Relaxed structures: NiGeO3

In NiGeO3, every Ni atom was replaced by Mg, Mn, Co or Zn. Each began in the structure of NiGeO3, and the atoms and the lattice relaxed within its symmetry.

NiGeO3 (R32), spin-polarized, relaxed in r2SCAN:
{"group": "R32", "cell": {"a": 4.976, "c": 13.292}, "sites": [["Ge", "6c", 0, 0, 0.3998], ["Ni", "6c", 0, 0, 0.1028], ["O", "9d", 0, 0.3316, 0], ["O", "9e", 0, 0.7151, 0.5]]}

NiGeO3 (R32), spin-polarized, relaxed in PBEsol:
{"group": "R32", "cell": {"a": 4.969, "c": 13.308}, "sites": [["Ge", "6c", 0, 0, 0.3994], ["Ni", "6c", 0, 0, 0.1026], ["O", "9d", 0, 0.3266, 0], ["O", "9e", 0, 0.712, 0.5]]}

NiGeO3 (R32), spin-polarized, relaxed in r2SCAN+rVV10:
{"group": "R32", "cell": {"a": 4.964, "c": 13.253}, "sites": [["Ge", "6c", 0, 0, 0.3997], ["Ni", "6c", 0, 0, 0.1028], ["O", "9d", 0, 0.3312, 0], ["O", "9e", 0, 0.7147, 0.5]]}

NiGeO3 (R32), spin-polarized, relaxed in HSE06:
{"group": "R32", "cell": {"a": 4.976, "c": 13.283}, "sites": [["Ge", "6c", 0, 0, 0.4], ["Ni", "6c", 0, 0, 0.103], ["O", "9d", 0, 0.3334, 0], ["O", "9e", 0, 0.7167, 0.5]]}

MgGeO3 (R32), relaxed in r2SCAN:
{"group": "R32", "cell": {"a": 4.993, "c": 13.339}, "sites": [["Ge", "6c", 0, 0, 0.4002], ["Mg", "6c", 0, 0, 0.1065], ["O", "9d", 0, 0.3302, 0], ["O", "9e", 0, 0.7172, 0.5]]}

MgGeO3 (R32), relaxed in r2SCAN+rVV10:
{"group": "R32", "cell": {"a": 4.981, "c": 13.308}, "sites": [["Ge", "6c", 0, 0, 0.0999], ["Mg", "6c", 0, 0, 0.3936], ["O", "9d", 0, 0.7168, 0], ["O", "9e", 0, 0.3298, 0.5]]}

MgGeO3 (R32), relaxed in HSE06:
{"group": "R32", "cell": {"a": 4.988, "c": 13.319}, "sites": [["Ge", "6c", 0, 0, 0.4002], ["Mg", "6c", 0, 0, 0.1068], ["O", "9d", 0, 0.3315, 0], ["O", "9e", 0, 0.7182, 0.5]]}

MnGeO3 (R32), spin-polarized, not the ground state, relaxed in PBEsol:
{"group": "R32", "cell": {"a": 5.161, "c": 13.435}, "sites": [["Ge", "6c", 0, 0, 0.1021], ["Mn", "6c", 0, 0, 0.3888], ["O", "9d", 0, 0.7253, 0], ["O", "9e", 0, 0.3395, 0.5]]}

MnGeO3 (R32), spin-polarized, not the ground state, relaxed in r2SCAN+rVV10:
{"group": "R32", "cell": {"a": 5.155, "c": 13.359}, "sites": [["Ge", "6c", 0, 0, 0.1016], ["Mn", "6c", 0, 0, 0.3888], ["O", "9d", 0, 0.7281, 0], ["O", "9e", 0, 0.3455, 0.5]]}

MnGeO3 (R32), spin-polarized, not the ground state, relaxed in HSE06:
{"group": "R32", "cell": {"a": 5.165, "c": 13.393}, "sites": [["Ge", "6c", 0, 0, 0.3988], ["Mn", "6c", 0, 0, 0.1113], ["O", "9d", 0, 0.3484, 0], ["O", "9e", 0, 0.7299, 0.5]]}

CoGeO3 (R32), spin-polarized, relaxed in PBEsol:
{"group": "R32", "cell": {"a": 5.028, "c": 13.176}, "sites": [["Co", "6c", 0, 0, 0.4004], ["Ge", "6c", 0, 0, 0.1007], ["O", "9d", 0, 0.7127, 0], ["O", "9e", 0, 0.3334, 0.5]]}

CoGeO3 (R32), spin-polarized, relaxed in r2SCAN+rVV10:
{"group": "R32", "cell": {"a": 5.03, "c": 13.231}, "sites": [["Co", "6c", 0, 0, 0.1091], ["Ge", "6c", 0, 0, 0.3985], ["O", "9d", 0, 0.3348, 0], ["O", "9e", 0, 0.7194, 0.5]]}

CoGeO3 (R32), spin-polarized, relaxed in HSE06:
{"group": "R32", "cell": {"a": 5.042, "c": 13.281}, "sites": [["Co", "6c", 0, 0, 0.1091], ["Ge", "6c", 0, 0, 0.399], ["O", "9d", 0, 0.3379, 0], ["O", "9e", 0, 0.7216, 0.5]]}

ZnGeO3 (R32), relaxed in r2SCAN:
{"group": "R32", "cell": {"a": 5.043, "c": 13.307}, "sites": [["Ge", "6c", 0, 0, 0.398], ["O", "9d", 0, 0.3375, 0], ["O", "9e", 0, 0.7211, 0.5], ["Zn", "6c", 0, 0, 0.1127]]}

ZnGeO3 (R32), relaxed in r2SCAN+rVV10:
{"group": "R32", "cell": {"a": 5.032, "c": 13.265}, "sites": [["Ge", "6c", 0, 0, 0.3979], ["O", "9d", 0, 0.3368, 0], ["O", "9e", 0, 0.7208, 0.5], ["Zn", "6c", 0, 0, 0.1127]]}

ZnGeO3 (R32), relaxed in HSE06:
{"group": "R32", "cell": {"a": 5.044, "c": 13.304}, "sites": [["Ge", "6c", 0, 0, 0.3981], ["O", "9d", 0, 0.3396, 0], ["O", "9e", 0, 0.7225, 0.5], ["Zn", "6c", 0, 0, 0.113]]}

ZnGeO3 (R32), held on the lattice of NiGeO3, relaxed in r2SCAN:
{"group": "R32", "cell": {"a": 4.975, "c": 13.292}, "sites": [["Ge", "6c", 0, 0, 0.3984], ["O", "9d", 0, 0.336, 0], ["O", "9e", 0, 0.7197, 0.5], ["Zn", "6c", 0, 0, 0.1113]]}

ZnGeO3 (R32), held on the lattice of NiGeO3, relaxed in PBEsol:
{"group": "R32", "cell": {"a": 4.969, "c": 13.308}, "sites": [["Ge", "6c", 0, 0, 0.3982], ["O", "9d", 0, 0.3326, 0], ["O", "9e", 0, 0.7186, 0.5], ["Zn", "6c", 0, 0, 0.1112]]}

ZnGeO3 (R32), held on the lattice of NiGeO3, relaxed in r2SCAN+rVV10:
{"group": "R32", "cell": {"a": 4.964, "c": 13.253}, "sites": [["Ge", "6c", 0, 0, 0.3983], ["O", "9d", 0, 0.3353, 0], ["O", "9e", 0, 0.7194, 0.5], ["Zn", "6c", 0, 0, 0.1112]]}

ZnGeO3 (R32), held on the lattice of NiGeO3, relaxed in HSE06:
{"group": "R32", "cell": {"a": 4.976, "c": 13.283}, "sites": [["Ge", "6c", 0, 0, 0.3985], ["O", "9d", 0, 0.3378, 0], ["O", "9e", 0, 0.721, 0.5], ["Zn", "6c", 0, 0, 0.1114]]}
